Relaxed structures: LiFeC2O6

In LiFeC2O6, every Fe atom was replaced by P, Ti or Cr. Each began in the structure of LiFeC2O6, and the atoms and the lattice relaxed within its symmetry.

LiPC2O6 (R32), held on the lattice of LiFeC2O6, relaxed in PBE (VASP):
{"group": "R32", "cell": {"a": 4.632, "c": 16.24}, "sites": [["C", "6c", 0, 0, 0.2528], ["Li", "3b", 0, 0, 0.5], ["O", "18f", 0.0185, 0.7296, 0.748], ["P", "3a", 0, 0, 0]]}
